Crystal record: GaAl3As3Sb (Ima2)

GaAl3As3Sb was modelled from GaAl3As3Sb (R3m; itself made from AlAs by substitution) by rearranging the As and Sb atoms into a pattern of space group Ima2.

Method
The geometry is from PBEsol (GPAW, 550 eV cutoff) under symmetry constraints. Single-point runs followed with the hybrid HSE06 (VASP). Values from the machine-learned potential PET-OMat-S follow a separate relaxation.

Computing times, on virtual CPUs of a shared server
Method | k-points | One run
PBEsol (GPAW) | 4×4×4 | 2.7 min on 8 CPUs
r2SCAN (VASP) | 4×4×4 | not given
HSE06 (VASP) | 2×2×2 | not given
PET-OMat-S | n/a | under 1 s on 1 CPU
One run is the wall time to compute the 16-atom cell from scratch, at fixed geometry with those k-points, plus any analysis of its bands, orbitals and charges, which differs between methods.

Structure
{"space_group": "Ima2 (No. 46)", "abc_angstrom": [8.202, 8.206, 11.611], "angles": [90, 90, 90], "sites": [["Al", "4b", 0.25, 0.7389, 0.2613], ["Al", "4a", 0, 0, 0.5072], ["Al", "4a", 0, 0, 0.9945], ["Ga", "4b", 0.25, 0.2565, 0.2585], ["As", "8c", 0.0003, 0.2481, 0.3808], ["As", "4b", 0.25, 0.5, 0.1309], ["Sb", "4b", 0.75, 0.0028, 0.1305]]}

Ga has 3 As at 2.49 and 1 Sb at 2.60 Å.

Stability
At 0 K, PET-OMat-S finds no imaginary vibration at the zone centre. In PBEsol another ordering, of space group R3m, lies 3 meV/atom lower.

Properties
Property | PBEsol | HSE06 | PET-OMat-S
Band gap (eV) | 0.51 | 1.31 | n/a
Formation energy (eV/atom) | −0.303 | n/a | −0.341
Volume per atom (Å³) | 24.42 | n/a | 25.21
Bulk modulus (GPa) | n/a | n/a | 59

In PBEsol the gap is direct in this ordered cell; the valence edge is mainly Sb p and As p; the conduction edge is mainly Ga s and As s.